Computed properties of MgPbHg2Te4 (I-42m)

MgPbHg2Te4 was derived from MgCdHg2Te4 (I-42m) by replacing Cd by Pb.

VASP relaxed the cell in PBEsol, with PBE PAW potentials (Mg, Te, Hg, Pb_d), a 450 eV cutoff, Gaussian smearing of 0.02 eV. A copy was also relaxed with the hybrid HSE06 (VASP) and the machine-learned potential PET-MAD-S 1.6+D3(BJ).

Computing times, on virtual CPUs of a shared AMD EPYC server
Method | k-points | One run
PBEsol (VASP) | 5×5×5 | 2.7 min on 1 CPU
r2SCAN (VASP) | 5×5×5 | 5.3 min on 2 CPUs
MGGAC (VASP) | 5×5×5 | 6.4 min on 2 CPUs
B3LYP (VASP) | 3×3×3 | 5.3 min on 16 CPUs
HSE06 (VASP) | 3×3×3 | 6.7 min on 16 CPUs
PET-MAD-S 1.6+D3(BJ) | n/a | under 1 s on 1 CPU
One run is the wall time to compute the 8-atom cell from scratch, at fixed geometry with those k-points, plus any analysis of its bands, orbitals and charges, which differs between methods. Semilocal runs correct the energies, forces and stresses of B3LYP (VASP) and HSE06 (VASP) for a coarse k-mesh, and a single run's time leaves them out.

Spin-orbit coupling is left out of the properties listed below, though the crystal holds Hg, Pb and Te. The HSE06 k-mesh is coarse, which can put its gap about 0.05 eV off.

The crystal is tetragonal (I-42m). Its primitive cell in extended XYZ format, in Å:
8
Lattice="-3.3411 3.3411 6.6458 3.3411 -3.3411 6.6458 3.3411 3.3411 -6.6458" pbc="T T T"
Mg 0 0 0
Pb 0 0 6.646
Te -1.806 1.806 8.4
Te 1.806 1.806 4.891
Te 1.806 -1.806 8.4
Te 1.535 1.535 -1.755
Hg 3.341 0 3.323
Hg 0 3.341 3.323

Mg has 4 Te at 2.79 Å; Hg has 4 Te at 2.84 Å.

Band gap (eV): PBEsol gives 0.24, HSE06 gives 0.78
Formation energy (eV/atom): PBEsol gives −0.266, HSE06 gives −0.424, PET-MAD-S 1.6+D3(BJ) gives −0.393
Volume per atom (Å³): PBEsol gives 37.09, HSE06 gives 37.94, PET-MAD-S 1.6+D3(BJ) gives 37.36
Bulk modulus (GPa): PET-MAD-S 1.6+D3(BJ) gives 36
Harmonic-mean electron mass (m_e): HSE06 gives 0.227
Harmonic-mean hole mass (m_e): HSE06 gives 0.55

The hybrid B3LYP in the program VASP disagrees on the band gap, giving 1.10 eV.

At 0 K, PBEsol finds almost no stiffness against one strain.